Relaxed structures: InGaAl4P4As2

One point defect at a time was put into InGaAl4P4As2: Al vacancy (site 4 of 4); Al-on-Ga antisite; Ga interstitial. The perfect cell has 48 atoms. Its lattice was held, and the atoms relaxed.

InGaAl4P4As2 (C2), relaxed in PBEsol:
{"group": "C2", "cell": {"a": 5.605, "b": 16.74, "c": 5.605, "beta": 90.1}, "sites": [["Al", "2a", 0, 0.0025, 0], ["Al", "2a", 0, 0.6601, 0], ["Al", "2b", 0, 0.1621, 0.5], ["Al", "2b", 0, 0.5008, 0.5], ["As", "4c", 0.2387, 0.2457, 0.2367], ["Ga", "2a", 0, 0.3379, 0], ["In", "2b", 0, 0.837, 0.5], ["P", "4c", 0.239, 0.4229, 0.7624], ["P", "4c", 0.2498, 0.0812, 0.7453]]}

A neutral Al vacancy (site 4 of 4) in InGaAl4P4As2 (C2), 48-atom cell, spin-polarized, relaxed in PBEsol:
{"group": "C2", "cell": {"a": 12.543, "b": 16.74, "c": 11.21, "beta": 116.65}, "sites": [["Al", "2a", 0, 0.2473, 0], ["Al", "2b", 0, 0.2505, 0.5], ["Al", "2b", 0, 0.5872, 0.5], ["Al", "4c", 0.0021, 0.7464, 0.2452], ["Al", "4c", 0.0034, 0.087, 0.2489], ["Al", "4c", 0.2385, 0.5898, 0.8805], ["Al", "4c", 0.2475, 0.7456, 0.1267], ["Al", "4c", 0.2488, 0.5919, 0.3695], ["Al", "4c", 0.2499, 0.7465, 0.6242], ["As", "4c", 0.1094, 0.5141, 0.9645], ["As", "4c", 0.1298, 0.003, 0.6975], ["As", "4c", 0.1314, 0.5043, 0.443], ["As", "4c", 0.139, 0.0049, 0.1932], ["Ga", "4c", 0.2446, 0.4132, 0.121], ["Ga", "4c", 0.2482, 0.4122, 0.6247], ["In", "2a", 0, 0.9126, 0], ["In", "2b", 0, 0.9103, 0.5], ["In", "4c", 0.0041, 0.4171, 0.7608], ["P", "4c", 0.1184, 0.663, 0.1757], ["P", "4c", 0.1212, 0.6688, 0.687], ["P", "4c", 0.1225, 0.1683, 0.4369], ["P", "4c", 0.1238, 0.1678, 0.9354], ["P", "4c", 0.1302, 0.3287, 0.6875], ["P", "4c", 0.1304, 0.326, 0.1854], ["P", "4c", 0.1319, 0.826, 0.4329], ["P", "4c", 0.133, 0.8274, 0.9364]]}

A neutral Al-on-Ga antisite in InGaAl4P4As2 (C2), 48-atom cell, relaxed in PBEsol:
48
Lattice="-5.9506 1.9801 8.3702 5.9506 -1.9801 8.3702 7.934 7.92 0" pbc="T T T"
Al 1.983 1.98 2.711
Ga 5.95 5.94 2.713
As 1.976 0.103 4.261
As 1.991 3.857 4.261
As 5.941 4.058 4.258
As 5.96 7.822 4.258
Al 3.966 -0.002 5.659
Al 0.001 3.962 5.659
Al 3.966 3.964 5.693
Al 7.933 3.96 5.656
Al 3.968 7.92 5.656
Al 7.935 7.916 5.693
P -3.949 1.961 7.01
P -0.016 1.998 7.009
P 3.983 1.962 7.009
P 7.916 1.999 7.01
P 0.018 5.924 7.01
P 7.95 5.919 7.014
P 3.95 5.961 7.014
P 11.883 5.956 7.01
Al 1.983 1.98 8.328
Al 5.95 5.94 8.331
Al -1.981 1.979 8.354
Al 5.948 1.981 8.354
Al 1.983 5.941 8.358
Al 9.918 5.939 8.358
P 1.892 0.006 9.66
P 6.042 -0.007 9.655
P -2.075 3.967 9.655
P 2.075 3.954 9.66
P 5.857 3.965 9.661
P 10.01 3.953 9.661
P 1.891 7.927 9.661
P 6.044 7.915 9.661
Ga 0.001 -0.001 11.083
In 3.967 0 11.101
In 0 3.96 11.101
Ga 3.966 3.961 11.083
In 7.933 3.956 11.102
In 3.968 7.924 11.102
As 0.006 1.881 12.628
As 3.961 2.079 12.628
As 3.974 5.844 12.625
As 7.927 6.036 12.625
Al 1.983 1.98 14.06
Al 5.95 5.94 14.057
Al 3.969 3.962 16.695
Al 7.932 7.918 16.695

A neutral Ga interstitial in InGaAl4P4As2 (C2), 48-atom cell, relaxed in PBEsol:
49
Lattice="-5.9506 1.9801 8.3702 5.9506 -1.9801 8.3702 7.934 7.92 0" pbc="T T T"
Ga 1.97 2 2.712
Ga 5.902 5.994 2.704
As 1.972 0.139 4.272
As 1.975 3.874 4.255
As 5.829 4.037 4.314
As 5.954 7.836 4.268
Al 3.967 0 5.651
Al 0.003 3.95 5.662
Al 7.934 3.96 5.691
Al 3.964 7.93 5.662
Al 7.926 7.912 5.689
Al 3.855 3.958 5.792
P 3.991 1.932 7.017
P -3.942 1.975 6.991
P -0.025 1.985 6.991
P 7.92 1.995 7.006
P 0.021 5.895 7.031
P 7.948 5.925 7.006
P 3.946 5.985 7.031
P 11.877 5.988 7.017
Al 5.957 -1.862 8.278
Al 1.977 1.862 8.278
Al -1.984 1.98 8.329
Al 5.956 2 8.348
Al 1.983 5.94 8.342
Al 5.953 5.948 8.32
Al 9.912 5.919 8.348
P 2.064 3.853 9.607
P 9.992 3.938 9.642
P -2.115 3.958 9.634
P 5.876 3.982 9.642
P 6.082 7.922 9.634
P 1.903 8.028 9.607
P 1.894 -0.045 9.67
P 6.04 0.045 9.67
In 3.967 0 11.094
In -0.087 3.866 11.088
Ga 4.016 3.906 11.074
In 7.934 3.96 11.097
Ga 1.983 5.94 11.149
Ga 7.948 7.9 11.082
In 4.054 8.014 11.088
As 0.011 1.841 12.642
As 3.963 2.064 12.638
As 7.942 6.026 12.625
As 4.088 5.863 12.684
Al 1.991 1.988 14.059
Al 6.063 5.942 14.162
Al 3.965 3.952 16.691
